Relaxed structures: Pt2Pd2GeSi3

Biaxial strain was applied to Pt2Pd2GeSi3 in the (001) plane. Positive strain is tensile. Indices refer to the conventional cell of the ordered crystal (Pm). The atoms and the rest of the lattice relaxed, so that the only stress is the imposed one.

Pt2Pd2GeSi3 (Pm), -0.8% biaxial strain in the (001) plane, relaxed in PBEsol:
{"group": "Pm", "cell": {"a": 5.555, "b": 3.549, "c": 6.065, "beta": 90.18}, "sites": [["Ge", "1b", 0.8195, 0.5, 0.5823], ["Pd", "1a", 0.0063, 0, 0.8165], ["Pd", "1b", 0.4945, 0.5, 0.3028], ["Pt", "1a", 0.4928, 0, 0.6951], ["Pt", "1b", 0.001, 0.5, 0.1872], ["Si", "1a", 0.1791, 0, 0.4166], ["Si", "1a", 0.6837, 0, 0.0793], ["Si", "1b", 0.3229, 0.5, 0.9202]]}

Pt2Pd2GeSi3 (Pm), -1.6% biaxial strain in the (001) plane, relaxed in PBEsol:
{"group": "Pm", "cell": {"a": 5.511, "b": 3.52, "c": 6.122, "beta": 90.23}, "sites": [["Ge", "1b", 0.8208, 0.5, 0.5803], ["Pd", "1a", 0.0061, 0, 0.8169], ["Pd", "1b", 0.4943, 0.5, 0.303], ["Pt", "1a", 0.4932, 0, 0.6952], ["Pt", "1b", 0.0003, 0.5, 0.1869], ["Si", "1a", 0.1792, 0, 0.4181], ["Si", "1a", 0.6828, 0, 0.0777], ["Si", "1b", 0.3233, 0.5, 0.9219]]}

Pt2Pd2GeSi3 (Pm), -2.4% biaxial strain in the (001) plane, relaxed in PBEsol:
{"group": "Pm", "cell": {"a": 5.466, "b": 3.492, "c": 6.182, "beta": 90.28}, "sites": [["Ge", "1b", 0.822, 0.5, 0.5784], ["Pd", "1a", 0.0058, 0, 0.8173], ["Pd", "1b", 0.4941, 0.5, 0.3032], ["Pt", "1a", 0.4935, 0, 0.6952], ["Pt", "1b", 0.9997, 0.5, 0.1865], ["Si", "1a", 0.1792, 0, 0.4195], ["Si", "1a", 0.682, 0, 0.0762], ["Si", "1b", 0.3236, 0.5, 0.9235]]}

Pt2Pd2GeSi3 (Pm), -2.4% biaxial strain in the (001) plane, other dimensions held, relaxed in PBEsol:
{"group": "Pm", "cell": {"a": 5.466, "b": 3.492, "c": 6.009, "beta": 90.11}, "sites": [["Ge", "1b", 0.8236, 0.5, 0.581], ["Pd", "1a", 0.0087, 0, 0.8176], ["Pd", "1b", 0.4917, 0.5, 0.3055], ["Pt", "1a", 0.4965, 0, 0.6928], ["Pt", "1b", 0.9975, 0.5, 0.1854], ["Si", "1a", 0.1766, 0, 0.4179], ["Si", "1a", 0.6796, 0, 0.0784], ["Si", "1b", 0.3258, 0.5, 0.9215]]}
